Relaxed structures: ThPtAl

One point defect at a time was put into ThPtAl: Pt vacancy (6-fold site); Pt vacancy (9-fold site); Th vacancy. The perfect cell has 54 atoms. Its lattice was held, and the atoms relaxed.

ThPtAl (P31m), relaxed in r2SCAN:
{"group": "P31m", "cell": {"a": 7.303, "c": 4.166}, "sites": [["Al", "3c", 0, 0.7698, 0.4998], ["Pt", "1a", 0, 0, 0.9997], ["Pt", "2b", "1/3", "2/3", 0.5003], ["Th", "3c", 0, 0.421, 0.0001]]}

ThPtAl (P31m), relaxed in PBEsol:
{"group": "P31m", "cell": {"a": 7.214, "c": 4.158}, "sites": [["Al", "3c", 0, 0.2334, 0.5002], ["Pt", "1a", 0, 0, 0.0002], ["Pt", "2b", "1/3", "2/3", 0.4997], ["Th", "3c", 0, 0.5795, 0]]}

A neutral Pt vacancy (6-fold site) in ThPtAl (P31m), 54-atom cell, relaxed in r2SCAN:
{"group": "R3m", "cell": {"a": 12.65, "c": 24.999}, "sites": [["Al", "9b", 0.0761, 0.1522, 0.0829], ["Al", "9b", 0.0763, 0.1527, 0.9165], ["Al", "9b", 0.0765, 0.1531, 0.417], ["Al", "9b", 0.0766, 0.1532, 0.2502], ["Al", "9b", 0.0775, 0.155, 0.5841], ["Al", "9b", 0.0776, 0.1553, 0.7491], ["Pt", "3a", 0, 0, 0.1679], ["Pt", "3a", 0, 0, 0.3335], ["Pt", "3a", 0, 0, 0.5004], ["Pt", "3a", 0, 0, 0.6666], ["Pt", "3a", 0, 0, 0.8316], ["Pt", "18c", 0.0001, 0.3363, 0.0837], ["Pt", "18c", 0.0003, 0.3358, 0.9164], ["Th", "9b", 0.1923, 0.3846, 0.9999], ["Th", "9b", 0.1927, 0.3853, 0.3335], ["Th", "9b", 0.1934, 0.3869, 0.1674], ["Th", "9b", 0.1938, 0.3875, 0.5005], ["Th", "9b", 0.1939, 0.3877, 0.8322], ["Th", "9b", 0.1978, 0.3956, 0.6666]]}

A neutral Pt vacancy (6-fold site) in ThPtAl (P31m), 54-atom cell, relaxed in PBEsol:
{"group": "R3m", "cell": {"a": 12.494, "c": 24.949}, "sites": [["Al", "9b", 0.0772, 0.1544, 0.0828], ["Al", "9b", 0.0773, 0.1547, 0.9166], ["Al", "9b", 0.0776, 0.1552, 0.417], ["Al", "9b", 0.0776, 0.1553, 0.2501], ["Al", "9b", 0.0786, 0.1572, 0.5841], ["Al", "9b", 0.0787, 0.1574, 0.7491], ["Pt", "3a", 0, 0, 0.1676], ["Pt", "3a", 0, 0, 0.3334], ["Pt", "3a", 0, 0, 0.5005], ["Pt", "3a", 0, 0, 0.6666], ["Pt", "3a", 0, 0, 0.8318], ["Pt", "18c", 0.0001, 0.3353, 0.9165], ["Pt", "18c", 0.0002, 0.3357, 0.0836], ["Th", "9b", 0.1927, 0.3853, 0.9999], ["Th", "9b", 0.1927, 0.3855, 0.3335], ["Th", "9b", 0.1935, 0.3871, 0.1672], ["Th", "9b", 0.1939, 0.3877, 0.5005], ["Th", "9b", 0.1939, 0.3878, 0.8323], ["Th", "9b", 0.1979, 0.3959, 0.6666]]}

A neutral Pt vacancy (9-fold site) in ThPtAl (P31m), 54-atom cell, relaxed in r2SCAN:
{"group": "R3", "cell": {"a": 12.65, "c": 24.999}, "sites": [["Al", "9b", 0.0717, 0.4815, 0.5832], ["Al", "9b", 0.0756, 0.4853, 0.25], ["Al", "9b", 0.076, 0.4866, 0.4169], ["Al", "9b", 0.0762, 0.2546, 0.25], ["Al", "9b", 0.0763, 0.4874, 0.0839], ["Al", "9b", 0.077, 0.4879, 0.7492], ["Pt", "3a", 0, 0, 0.0805], ["Pt", "3a", 0, 0, 0.2499], ["Pt", "3a", 0, 0, 0.4173], ["Pt", "3a", 0, 0, 0.5834], ["Pt", "3a", 0, 0, 0.7523], ["Pt", "9b", 0.0002, 0.6716, 0.9167], ["Pt", "9b", 0.0011, 0.6653, 0.4167], ["Pt", "9b", 0.0037, 0.3334, 0.1659], ["Pt", "9b", 0.0042, 0.334, 0.3341], ["Th", "9b", 0.1913, 0.1377, 0.8345], ["Th", "9b", 0.1914, 0.7183, 0.167], ["Th", "9b", 0.1918, 0.138, 0.9987], ["Th", "9b", 0.1922, 0.1409, 0.6669], ["Th", "9b", 0.1923, 0.1396, 0.1661], ["Th", "9b", 0.1929, 0.14, 0.3336]]}

A neutral Pt vacancy (9-fold site) in ThPtAl (P31m), 54-atom cell, relaxed in PBEsol:
{"group": "R3", "cell": {"a": 12.494, "c": 24.949}, "sites": [["Al", "9b", 0.0728, 0.4835, 0.9166], ["Al", "9b", 0.0767, 0.4876, 0.5833], ["Al", "9b", 0.0772, 0.4888, 0.7502], ["Al", "9b", 0.0773, 0.4895, 0.4172], ["Al", "9b", 0.0779, 0.254, 0.5834], ["Al", "9b", 0.078, 0.49, 0.0825], ["Pt", "3a", 0, 0, 0.0851], ["Pt", "3a", 0, 0, 0.4142], ["Pt", "3a", 0, 0, 0.5832], ["Pt", "3a", 0, 0, 0.7508], ["Pt", "3a", 0, 0, 0.9168], ["Pt", "9b", 0.0005, 0.6712, 0.25], ["Pt", "9b", 0.001, 0.6654, 0.75], ["Pt", "9b", 0.0031, 0.3334, 0.4993], ["Pt", "9b", 0.0037, 0.334, 0.6673], ["Th", "9b", 0.1909, 0.1376, 0.1679], ["Th", "9b", 0.1915, 0.7187, 0.5004], ["Th", "9b", 0.1916, 0.1378, 0.3319], ["Th", "9b", 0.1924, 0.1393, 0.4994], ["Th", "9b", 0.1924, 0.7182, 0.6669], ["Th", "9b", 0.1929, 0.1396, 0.667]]}

A neutral Th vacancy in ThPtAl (P31m), 54-atom cell, relaxed in r2SCAN:
53
Lattice="7.3032 0 8.333 -3.6516 6.3248 8.333 -3.6516 -6.3248 8.333" pbc="T T T"
Al -0.844 -1.424 2.083
Al 1.655 0.019 2.083
Al -0.891 1.543 2.064
Pt 0.007 -0.012 4.182
Al -0.842 -1.466 6.269
Al 1.691 -0.004 6.269
Al -0.831 1.44 6.268
Th -2.223 -3.639 8.337
Th 1.536 -2.661 8.335
Th -3.136 -0.055 8.329
Pt -0.004 0.006 8.336
Th 4.263 0.106 8.337
Th 1.616 2.688 8.329
Th -2.111 3.656 8.337
Pt -0.011 -4.218 10.409
Pt 3.659 -2.1 10.409
Al -0.843 -1.458 10.401
Al 1.684 0.001 10.401
Al -0.833 1.443 10.404
Pt -3.627 2.103 10.411
Pt -0.007 4.192 10.411
Pt -3.603 -2.106 10.474
Pt 3.625 2.067 10.474
Th -2.11 -3.677 12.514
Th 1.531 -2.653 12.493
Th -3.073 -0.017 12.492
Pt 0.002 -0.003 12.495
Th 4.239 -0.011 12.514
Th 1.551 2.653 12.492
Th -2.119 3.67 12.505
Pt -0.019 -4.261 14.521
Pt 3.7 -2.114 14.521
Al 2.762 -4.785 14.605
Pt -3.662 -2.13 14.591
Al -0.757 -1.478 14.635
Al 1.659 -0.083 14.635
Al -5.648 0.021 14.593
Al -0.839 1.453 14.556
Pt -3.663 2.103 14.591
Pt 3.675 2.107 14.591
Pt 0.01 4.223 14.591
Al 2.806 4.902 14.593
Pt 3.642 -6.308 16.669
Th -3.076 0.004 16.662
Pt -0.06 0.103 16.66
Th 1.535 2.666 16.662
Al -0.756 -1.483 18.684
Al 1.663 -0.087 18.684
Al -0.836 1.449 18.766
Th 1.533 -2.655 20.834
Th -3.051 -0.019 20.823
Pt 0.008 -0.013 20.821
Th 1.542 2.633 20.823

A neutral Th vacancy in ThPtAl (P31m), 54-atom cell, relaxed in PBEsol:
53
Lattice="7.2135 0 8.3163 -3.6068 6.2471 8.3163 -3.6068 -6.2471 8.3163" pbc="T T T"
Al -0.845 -1.431 2.078
Al 1.662 0.016 2.078
Pt 0.005 -0.009 4.17
Al -0.843 -1.468 6.251
Al 1.692 -0.004 6.251
Al -0.833 1.442 6.253
Th -2.187 -3.595 8.32
Th 1.516 -2.625 8.319
Th -3.087 -0.053 8.312
Pt -0.003 0.006 8.318
Th 4.207 0.097 8.32
Th 1.589 2.647 8.312
Th -2.086 3.614 8.318
Pt -0.009 -4.167 10.39
Pt -3.562 -2.077 10.444
Pt 3.613 -2.076 10.39
Al -0.843 -1.461 10.384
Al 1.686 -0.001 10.384
Al -0.834 1.445 10.384
Pt 3.58 2.046 10.444
Pt -3.585 2.077 10.389
Pt -0.007 4.143 10.389
Th -2.088 -3.634 12.486
Th 1.512 -2.62 12.469
Th -3.031 -0.015 12.471
Pt 0.002 -0.004 12.472
Th 4.191 -0.009 12.486
Th 1.529 2.618 12.471
Th -2.094 3.627 12.479
Pt -0.02 -4.203 14.502
Pt 3.65 -2.084 14.502
Al -0.84 1.456 14.529
Al 2.713 -4.7 14.59
Pt -3.617 -2.101 14.561
Al -0.76 -1.481 14.609
Al 1.663 -0.082 14.609
Al -5.553 0.018 14.564
Pt -3.616 2.077 14.561
Pt 3.628 2.081 14.561
Pt 0.009 4.17 14.561
Al 2.761 4.818 14.564
Pt 3.599 -6.234 16.636
Th -3.034 0.005 16.629
Pt -0.058 0.1 16.629
Th 1.513 2.63 16.629
Al -0.76 -1.485 18.647
Al 1.666 -0.084 18.647
Al 2.712 -4.697 18.677
Al -0.839 1.453 18.729
Th 1.513 -2.621 20.791
Th -3.009 -0.018 20.781
Pt 0.007 -0.013 20.782
Th 1.52 2.597 20.781
